Relaxed structures: HfZrNbS6

The amount of P in HfZrNbS6 was varied, by putting it in place of one S atom (next to 1 Nb and 2 Zr) in cells of 27, 18 and 9 atoms. In each cell the atoms and the lattice relaxed.

P substituting for S (next to 1 Nb and 2 Zr) in HfZrNbS6 (Cm), 5.56% P, relaxed in PBE+D3(BJ) (VASP):
27
Lattice="-6.4461 5.2616 -0.081 6.4461 5.2616 0.081 2.2241 0 -8.0536" pbc="T T T"
Hf 2.193 3.508 -8.05
S 4.47 3.508 -6.973
S -1.947 5.277 -7.032
S 4.499 7 -6.951
S 1.368 1.744 -6.481
S 1.368 5.272 -6.481
S 1.391 8.769 -6.488
Zr -2.756 3.508 -5.409
Zr -2.806 7.022 -5.398
Zr 3.641 5.255 -5.317
S -0.5 3.508 -4.235
S -0.531 7.016 -4.228
S 5.915 5.261 -4.147
S -3.635 5.248 -3.757
S 2.811 7.029 -3.676
P 2.747 3.508 -3.601
Nb -1.41 1.763 -2.707
Nb 4.924 3.508 -2.697
Nb -1.41 5.253 -2.707
S 0.825 1.777 -1.654
S 0.825 5.239 -1.654
S 0.829 8.769 -1.629
S -2.283 3.508 -1.172
S -2.259 6.992 -1.159
S 4.187 5.285 -1.078
Hf 0.007 7.03 -0.047
Hf 0.007 10.509 -0.047

P substituting for S (next to 1 Nb and 2 Zr) in HfZrNbS6 (Cm), 8.33% P, relaxed in PBE+D3(BJ) (VASP):
18
Lattice="-6.4368 1.757 -0.0948 -0.0013 7.0236 0.0029 2.2031 -3.5156 -8.0499" pbc="T T T"
S -1.969 -1.752 -7.054
S -1.954 1.746 -7.032
S 1.365 -1.764 -6.484
S 1.359 1.756 -6.485
Zr -2.816 -0.011 -5.414
Zr -2.788 3.517 -5.402
S -0.538 0.005 -4.23
S -0.522 3.509 -4.225
S -3.641 1.759 -3.756
P -3.693 5.252 -3.697
Nb -1.522 5.273 -2.775
Nb -1.424 1.756 -2.703
S -5.614 3.526 -1.756
S -5.611 7.015 -1.729
S -2.26 3.492 -1.159
S -2.267 7.04 -1.16
Hf 0.009 -0.014 -0.044
Hf 0.007 3.529 -0.028

P substituting for S (next to 1 Nb and 2 Zr) in HfZrNbS6 (Cm), 16.7% P, relaxed in PBE+D3(BJ) (VASP):
9
Lattice="0 -3.519 0 -6.4065 1.7595 -0.1431 2.1325 0 -8.0332" pbc="T T T"
S -1.973 -1.76 -7.051
S 1.327 -1.76 -6.48
Zr -2.836 0 -5.438
S -0.558 0 -4.216
P -3.716 -1.76 -3.718
Nb -1.57 -1.76 -2.783
S -5.576 0 -1.801
S -2.24 0 -1.157
Hf -6.361 -1.76 -0.205
